Relaxed structures: Ba3Hf2BiO9

In Ba3Hf2BiO9, one Ba atom in 9 (site 2 of 2) was replaced by Sr, Y or Eu. All runs used one cell of 45 atoms, in which the atoms and the lattice relaxed.

Ba3Hf2BiO9 (P-3), relaxed in PBEsol:
{"group": "P-3", "cell": {"a": 5.976, "c": 7.333}, "sites": [["Ba", "1a", 0, 0, 0], ["Ba", "2d", "1/3", "2/3", 0.3348], ["Bi", "1b", 0, 0, 0.5], ["Hf", "2d", "1/3", "2/3", 0.8412], ["O", "3e", 0, 0.5, 0], ["O", "6g", 0.1724, 0.8274, 0.6763]]}

Ba3Hf2BiO9 (P-3), relaxed in r2SCAN:
{"group": "P-3", "cell": {"a": 6.002, "c": 7.364}, "sites": [["Ba", "1a", 0, 0, 0], ["Ba", "2d", "1/3", "2/3", 0.335], ["Bi", "1b", 0, 0, 0.5], ["Hf", "2d", "1/3", "2/3", 0.841], ["O", "3e", 0, 0.5, 0], ["O", "6g", 0.1722, 0.8274, 0.6759]]}

Sr substituting for Ba (site 2 of 2) in Ba3Hf2BiO9 (P-3), 1 in 9, relaxed in PBEsol:
{"group": "R3", "cell": {"a": 10.325, "c": 21.957}, "sites": [["Ba", "3a", 0, 0, 0.2219], ["Ba", "3a", 0, 0, 0.8883], ["Ba", "9b", 0.0006, 0.3323, 0.1111], ["Ba", "9b", 0.0014, 0.6676, 0.3336], ["Bi", "9b", 0.0003, 0.668, 0.5005], ["Hf", "3a", 0, 0, 0.0524], ["Hf", "3a", 0, 0, 0.3871], ["Hf", "3a", 0, 0, 0.7195], ["Hf", "9b", 0.0022, 0.3351, 0.2799], ["O", "9b", 0.0264, 0.5048, 0.558], ["O", "9b", 0.0282, 0.5107, 0.8933], ["O", "9b", 0.0394, 0.5129, 0.2248], ["O", "9b", 0.167, 0.1573, 0.107], ["O", "9b", 0.1683, 0.4961, 0.001], ["O", "9b", 0.169, 0.149, 0.4433], ["O", "9b", 0.1698, 0.0067, 0.6671], ["O", "9b", 0.1711, 0.152, 0.7747], ["O", "9b", 0.1718, 0.011, 0.9986], ["Sr", "3a", 0, 0, 0.5525]]}

Sr substituting for Ba (site 2 of 2) in Ba3Hf2BiO9 (P-3), 1 in 9, relaxed in r2SCAN:
{"group": "R3", "cell": {"a": 10.375, "c": 22.047}, "sites": [["Ba", "3a", 0, 0, 0.2217], ["Ba", "3a", 0, 0, 0.8881], ["Ba", "9b", 0.0001, 0.3342, 0.7783], ["Ba", "9b", 0.0009, 0.6671, 0.3333], ["Bi", "9b", 0.0011, 0.6667, 0.1669], ["Hf", "3a", 0, 0, 0.0525], ["Hf", "3a", 0, 0, 0.3871], ["Hf", "3a", 0, 0, 0.7193], ["Hf", "9b", 0.0021, 0.335, 0.2801], ["O", "9b", 0.0189, 0.5019, 0.5584], ["O", "9b", 0.0194, 0.5055, 0.8925], ["O", "9b", 0.0301, 0.5089, 0.2248], ["O", "9b", 0.163, 0.1603, 0.1073], ["O", "9b", 0.1647, 0.1535, 0.4433], ["O", "9b", 0.1666, 0.1564, 0.7746], ["O", "9b", 0.1678, 0.4971, 0.0009], ["O", "9b", 0.1689, 0.0062, 0.6665], ["O", "9b", 0.1712, 0.0094, 0.9989], ["Sr", "3a", 0, 0, 0.5535]]}

Y substituting for Ba (site 2 of 2) in Ba3Hf2BiO9 (P-3), 1 in 9, relaxed in PBEsol (doubtful: the result may have an error that comes from the set-up or the analysis):
{"group": "R3", "cell": {"a": 10.299, "c": 22.196}, "sites": [["Ba", "3a", 0, 0, 0.222], ["Ba", "3a", 0, 0, 0.8908], ["Ba", "9b", 0.0037, 0.3425, 0.7798], ["Ba", "9b", 0.0055, 0.667, 0.0032], ["Bi", "9b", 0.001, 0.6737, 0.5015], ["Hf", "3a", 0, 0, 0.0528], ["Hf", "3a", 0, 0, 0.3875], ["Hf", "3a", 0, 0, 0.7254], ["Hf", "9b", 0.0045, 0.3358, 0.2794], ["O", "9b", 0.0393, 0.5129, 0.8906], ["O", "9b", 0.0397, 0.4993, 0.5547], ["O", "9b", 0.0812, 0.5352, 0.2284], ["O", "9b", 0.1668, 0.0246, 0.6623], ["O", "9b", 0.1672, 0.4954, 0.9986], ["O", "9b", 0.1677, 0.1592, 0.1058], ["O", "9b", 0.176, 0.488, 0.6644], ["O", "9b", 0.1766, 0.1554, 0.4363], ["O", "9b", 0.1777, 0.1456, 0.7741], ["Y", "3a", 0, 0, 0.5843]]}

Y substituting for Ba (site 2 of 2) in Ba3Hf2BiO9 (P-3), 1 in 9, relaxed in r2SCAN (doubtful: the result may have an error that comes from the set-up or the analysis):
{"group": "R3", "cell": {"a": 10.35, "c": 22.295}, "sites": [["Ba", "3a", 0, 0, 0.5569], ["Ba", "3a", 0, 0, 0.888], ["Ba", "9b", 0.0025, 0.3392, 0.4459], ["Ba", "9b", 0.0055, 0.6681, 0.669], ["Bi", "9b", 0.0073, 0.6672, 0.8344], ["Hf", "3a", 0, 0, 0.0542], ["Hf", "3a", 0, 0, 0.3915], ["Hf", "3a", 0, 0, 0.7197], ["Hf", "9b", 0.0047, 0.3355, 0.9461], ["O", "9b", 0.0364, 0.5121, 0.5577], ["O", "9b", 0.0366, 0.4991, 0.2224], ["O", "9b", 0.0788, 0.5335, 0.8947], ["O", "9b", 0.1634, 0.1618, 0.773], ["O", "9b", 0.1665, 0.4952, 0.6658], ["O", "9b", 0.1667, 0.0238, 0.3289], ["O", "9b", 0.1717, 0.1537, 0.4401], ["O", "9b", 0.1734, 0.1572, 0.1036], ["O", "9b", 0.1755, 0.4877, 0.3315], ["Y", "3a", 0, 0, 0.2503]]}

Eu substituting for Ba (site 2 of 2) in Ba3Hf2BiO9 (P-3), 1 in 9, spin-polarized, relaxed in PBEsol (doubtful: the result may have an error that comes from the set-up or the analysis):
{"group": "R3", "cell": {"a": 10.325, "c": 22.014}, "sites": [["Ba", "3a", 0, 0, 0.554], ["Ba", "3a", 0, 0, 0.8869], ["Ba", "9b", 0.0001, 0.6705, 0.3332], ["Ba", "9b", 0.005, 0.3349, 0.4427], ["Bi", "9b", 0.0014, 0.6671, 0.8341], ["Eu", "3a", 0, 0, 0.2026], ["Hf", "3a", 0, 0, 0.052], ["Hf", "3a", 0, 0, 0.386], ["Hf", "3a", 0, 0, 0.7171], ["Hf", "9b", 0.0056, 0.3376, 0.946], ["O", "9b", 0.0302, 0.5006, 0.2231], ["O", "9b", 0.0377, 0.5222, 0.565], ["O", "9b", 0.0632, 0.5207, 0.8902], ["O", "9b", 0.1629, 0.1626, 0.772], ["O", "9b", 0.165, 0.134, 0.1159], ["O", "9b", 0.166, 0.4934, 0.0038], ["O", "9b", 0.1693, 0.4916, 0.67], ["O", "9b", 0.1725, 0.1507, 0.4416], ["O", "9b", 0.175, 0.02, 0.6628]]}

Eu substituting for Ba (site 2 of 2) in Ba3Hf2BiO9 (P-3), 1 in 9, spin-polarized, relaxed in r2SCAN:
{"group": "R3", "cell": {"a": 10.377, "c": 22.083}, "sites": [["Ba", "3a", 0, 0, 0.2204], ["Ba", "3a", 0, 0, 0.8873], ["Ba", "9b", 0.0001, 0.6691, 0.6662], ["Ba", "9b", 0.0027, 0.3341, 0.7773], ["Bi", "9b", 0.0012, 0.6674, 0.1671], ["Eu", "3a", 0, 0, 0.5394], ["Hf", "3a", 0, 0, 0.051], ["Hf", "3a", 0, 0, 0.3857], ["Hf", "3a", 0, 0, 0.7189], ["Hf", "9b", 0.0049, 0.3372, 0.2797], ["O", "9b", 0.0016, 0.8387, 0.1059], ["O", "9b", 0.0251, 0.5012, 0.558], ["O", "9b", 0.0299, 0.5143, 0.8953], ["O", "9b", 0.0533, 0.5176, 0.224], ["O", "9b", 0.1626, 0.1414, 0.4482], ["O", "9b", 0.1683, 0.4943, 0.0028], ["O", "9b", 0.1685, 0.4941, 0.3359], ["O", "9b", 0.1686, 0.154, 0.775], ["O", "9b", 0.1742, 0.0171, 0.997]]}
